Relaxed structures: PbZnTe2

One point defect at a time was put into a sheet of PbZnTe2: Zn vacancy; Te vacancy (next to 3 Pb); Pb vacancy. The perfect cell has 36 atoms. Its lattice was held, and the atoms relaxed.

A sheet of PbZnTe2, relaxed in r2SCAN:
36
Lattice="13.0327 0 0 -6.5164 11.2867 0 0 0 18.2416" pbc="T T F"
Te 2.172 1.254 6.537
Te 6.516 1.254 6.537
Te 10.861 1.254 6.537
Te 0 5.016 6.537
Te 4.344 5.016 6.537
Te 8.688 5.016 6.537
Te -2.172 8.779 6.537
Te 2.172 8.779 6.537
Te 6.516 8.779 6.537
Pb 0 2.508 8.17
Pb 4.344 2.508 8.17
Pb 8.688 2.508 8.17
Pb -2.172 6.27 8.17
Pb 2.172 6.27 8.17
Pb 6.516 6.27 8.17
Pb -4.344 10.033 8.17
Pb 0 10.033 8.17
Pb 4.344 10.033 8.17
Zn 0 2.508 11.127
Zn 4.344 2.508 11.127
Zn 8.688 2.508 11.127
Zn -2.172 6.27 11.127
Zn 2.172 6.27 11.127
Zn 6.516 6.27 11.127
Zn -4.344 10.033 11.127
Zn 0 10.033 11.127
Zn 4.344 10.033 11.127
Te 2.172 1.254 11.713
Te 6.516 1.254 11.713
Te 10.861 1.254 11.713
Te 0 5.016 11.713
Te 4.344 5.016 11.713
Te 8.688 5.016 11.713
Te -2.172 8.779 11.713
Te 2.172 8.779 11.713
Te 6.516 8.779 11.713

A sheet of PbZnTe2, relaxed in PBEsol:
36
Lattice="12.9096 0 0 -6.4548 11.18 0 0 0 18.2416" pbc="T T F"
Te 2.152 1.242 6.567
Te 6.455 1.242 6.567
Te 10.758 1.242 6.567
Te 0 4.969 6.567
Te 4.303 4.969 6.567
Te 8.606 4.969 6.567
Te -2.152 8.696 6.567
Te 2.152 8.696 6.567
Te 6.455 8.696 6.567
Pb 0 2.484 8.204
Pb 4.303 2.484 8.204
Pb 8.606 2.484 8.204
Pb -2.152 6.211 8.204
Pb 2.152 6.211 8.204
Pb 6.455 6.211 8.204
Pb -4.303 9.938 8.204
Pb 0 9.938 8.204
Pb 4.303 9.938 8.204
Zn 0 2.484 11.077
Zn 4.303 2.484 11.077
Zn 8.606 2.484 11.077
Zn -2.152 6.211 11.077
Zn 2.152 6.211 11.077
Zn 6.455 6.211 11.077
Zn -4.303 9.938 11.077
Zn 0 9.938 11.077
Zn 4.303 9.938 11.077
Te 2.152 1.242 11.699
Te 6.455 1.242 11.699
Te 10.758 1.242 11.699
Te 0 4.969 11.699
Te 4.303 4.969 11.699
Te 8.606 4.969 11.699
Te -2.152 8.696 11.699
Te 2.152 8.696 11.699
Te 6.455 8.696 11.699

A neutral Zn vacancy in a sheet of PbZnTe2, 36-atom cell, spin-polarized, relaxed in r2SCAN:
35
Lattice="13.0327 0 0 -6.5164 11.2867 0 0 0 18.2416" pbc="T T F"
Te 4.351 5.02 6.54
Te 8.682 5.02 6.54
Te 6.516 8.771 6.54
Te 6.516 1.2 6.571
Te 2.096 1.298 6.646
Te 10.937 1.298 6.646
Te 0 4.928 6.646
Te -2.126 8.805 6.571
Te 2.126 8.805 6.571
Pb 4.331 2.506 8.175
Pb 8.702 2.506 8.175
Pb -2.164 6.26 8.175
Pb 2.164 6.26 8.175
Pb 6.516 6.27 8.188
Pb -4.349 10.045 8.175
Pb 4.349 10.045 8.175
Pb 0 10.033 8.277
Pb 0 2.508 8.634
Te 2.003 1.352 11.185
Te 11.03 1.352 11.185
Zn 4.316 2.429 11.172
Zn 8.717 2.429 11.172
Te 0 4.821 11.185
Zn -2.09 6.286 11.172
Zn 2.09 6.286 11.172
Zn 6.516 6.27 11.22
Zn -4.29 10.096 11.172
Zn 4.29 10.096 11.172
Zn 0 10.033 11.306
Te 4.314 4.999 11.588
Te 8.719 4.999 11.588
Te 6.516 8.813 11.588
Te 6.516 1.263 11.831
Te -2.18 8.774 11.831
Te 2.18 8.774 11.831

A neutral Zn vacancy in a sheet of PbZnTe2, 36-atom cell, spin-polarized, relaxed in PBEsol:
35
Lattice="12.9096 0 0 -6.4548 11.18 0 0 0 18.2416" pbc="T T F"
Te 6.455 1.18 6.616
Te 4.311 4.973 6.578
Te 8.599 4.973 6.578
Te -2.097 8.727 6.616
Te 2.097 8.727 6.616
Te 6.455 8.687 6.578
Te 2.051 1.301 6.681
Te 10.859 1.301 6.681
Te 0 4.852 6.681
Pb 4.281 2.48 8.207
Pb 8.629 2.48 8.207
Pb -2.137 6.194 8.207
Pb 2.137 6.194 8.207
Pb 6.455 6.211 8.227
Pb -4.311 9.959 8.207
Pb 4.311 9.959 8.207
Pb 0 9.938 8.333
Pb 0 2.484 8.705
Zn 4.274 2.401 11.11
Zn 8.636 2.401 11.11
Zn -2.065 6.227 11.11
Zn 2.065 6.227 11.11
Zn 6.455 6.211 11.142
Zn -4.246 10.005 11.11
Zn 4.246 10.005 11.11
Te 1.948 1.36 11.164
Te 10.961 1.36 11.164
Te 0 4.734 11.164
Zn 0 9.938 11.247
Te 4.27 4.95 11.553
Te 8.639 4.95 11.553
Te 6.455 8.733 11.553
Te 6.455 1.253 11.819
Te -2.161 8.69 11.819
Te 2.161 8.69 11.819

A neutral Te vacancy (next to 3 Pb) in a sheet of PbZnTe2, 36-atom cell, relaxed in r2SCAN:
35
Lattice="13.0327 0 0 -6.5164 11.2867 0 0 0 18.2416" pbc="T T F"
Te 2.172 8.779 6.455
Te 6.396 1.273 6.616
Te 10.981 1.273 6.616
Te 0.044 4.903 6.616
Te 4.301 4.903 6.616
Te 8.688 5.016 6.575
Te -2.249 8.873 6.616
Te 6.593 8.873 6.616
Pb 0.276 2.349 8.184
Pb 4.068 2.349 8.184
Pb 8.688 2.493 8.178
Pb -2.159 6.278 8.178
Pb 2.172 6.306 8.159
Pb 6.503 6.278 8.178
Pb 0.03 10.015 8.159
Pb 4.314 10.015 8.159
Pb -4.344 10.351 8.184
Zn 0.031 2.49 11.087
Zn 4.313 2.49 11.087
Zn 8.688 2.501 11.12
Zn -2.166 6.274 11.12
Zn 2.172 6.307 11.105
Zn 6.51 6.274 11.12
Zn 0.032 10.014 11.105
Zn 4.313 10.014 11.105
Zn -4.344 10.068 11.087
Te 6.503 1.248 11.642
Te 10.874 1.248 11.642
Te 0.012 5.008 11.642
Te 4.332 5.008 11.642
Te -2.174 8.793 11.642
Te 6.518 8.793 11.642
Te 8.688 5.016 11.676
Te 2.172 8.779 11.823
Te 2.172 1.254 11.865

A neutral Te vacancy (next to 3 Pb) in a sheet of PbZnTe2, 36-atom cell, relaxed in PBEsol:
35
Lattice="12.9096 0 0 -6.4548 11.18 0 0 0 18.2416" pbc="T T F"
Te 2.152 8.696 6.462
Te 8.606 4.969 6.613
Te 6.32 1.27 6.653
Te 10.893 1.27 6.653
Te 0.044 4.838 6.653
Te 4.26 4.838 6.653
Te -2.243 8.799 6.653
Te 6.546 8.799 6.653
Pb 0.3 2.311 8.225
Pb 4.003 2.311 8.225
Pb 8.606 2.463 8.208
Pb -2.133 6.222 8.208
Pb 6.436 6.222 8.208
Pb 2.152 6.252 8.18
Pb 0.036 9.917 8.18
Pb 4.267 9.917 8.18
Pb -4.303 10.285 8.225
Zn 2.152 6.26 11.049
Zn 0.043 9.913 11.049
Zn 4.261 9.913 11.049
Zn 0.046 2.458 11.059
Zn 4.257 2.458 11.059
Zn 8.606 2.481 11.07
Zn -2.149 6.213 11.07
Zn 6.452 6.213 11.07
Zn -4.303 9.991 11.059
Te 6.439 1.233 11.608
Te 10.774 1.233 11.608
Te 0.016 4.96 11.608
Te 4.287 4.96 11.608
Te -2.151 8.714 11.608
Te 6.455 8.714 11.608
Te 8.606 4.969 11.675
Te 2.152 8.696 11.834
Te 2.152 1.242 11.915

A neutral Pb vacancy in a sheet of PbZnTe2, 36-atom cell, spin-polarized, relaxed in r2SCAN:
35
Lattice="13.0327 0 0 -6.5164 11.2867 0 0 0 18.2416" pbc="T T F"
Te 6.516 1.253 6.558
Te 1.943 1.386 6.63
Te 11.089 1.386 6.63
Te 0 4.752 6.63
Te 4.331 5.009 6.575
Te 8.702 5.009 6.575
Te -2.171 8.779 6.558
Te 2.171 8.779 6.558
Te 6.516 8.794 6.575
Pb 4.261 2.484 8.164
Pb 8.771 2.484 8.164
Pb -2.109 6.211 8.164
Pb 2.109 6.211 8.164
Pb 6.516 6.27 8.17
Pb 0 10.033 8.178
Pb -4.364 10.117 8.164
Pb 4.364 10.117 8.164
Zn 4.353 2.497 11.093
Zn 8.68 2.497 11.093
Zn -2.167 6.283 11.093
Zn 2.167 6.283 11.093
Zn 6.516 6.27 11.113
Zn -4.33 10.031 11.093
Zn 0 10.033 11.107
Zn 4.33 10.031 11.093
Zn 0 2.508 11.216
Te 4.339 5.013 11.648
Te 8.694 5.013 11.648
Te 6.516 8.785 11.648
Te 2.177 1.251 11.685
Te 6.516 1.252 11.72
Te 10.856 1.251 11.685
Te 0 5.022 11.685
Te -2.17 8.78 11.72
Te 2.17 8.78 11.72

A neutral Pb vacancy in a sheet of PbZnTe2, 36-atom cell, spin-polarized, relaxed in PBEsol:
35
Lattice="12.9096 0 0 -6.4548 11.18 0 0 0 18.2416" pbc="T T F"
Te 6.455 1.248 6.592
Te 4.284 4.958 6.615
Te 8.626 4.958 6.615
Te -2.157 8.692 6.592
Te 2.157 8.692 6.592
Te 6.455 8.718 6.615
Te 1.782 1.456 6.739
Te 11.128 1.456 6.739
Te 0 4.542 6.739
Pb 4.192 2.448 8.187
Pb 8.717 2.448 8.187
Pb -2.064 6.133 8.187
Pb 2.064 6.133 8.187
Pb 6.455 6.211 8.209
Pb 0 9.938 8.199
Pb -4.327 10.052 8.187
Pb 4.327 10.052 8.187
Zn 4.311 2.461 11.034
Zn 8.598 2.461 11.034
Zn -2.135 6.23 11.034
Zn 2.135 6.23 11.034
Zn -4.279 9.943 11.034
Zn 0 9.938 11.048
Zn 4.279 9.943 11.034
Zn 0 2.484 11.132
Zn 6.455 6.211 11.066
Te 4.291 4.962 11.598
Te 8.619 4.962 11.598
Te 6.455 8.71 11.598
Te 2.154 1.241 11.683
Te 6.455 1.238 11.704
Te 10.756 1.241 11.683
Te 0 4.972 11.683
Te -2.148 8.698 11.704
Te 2.148 8.698 11.704
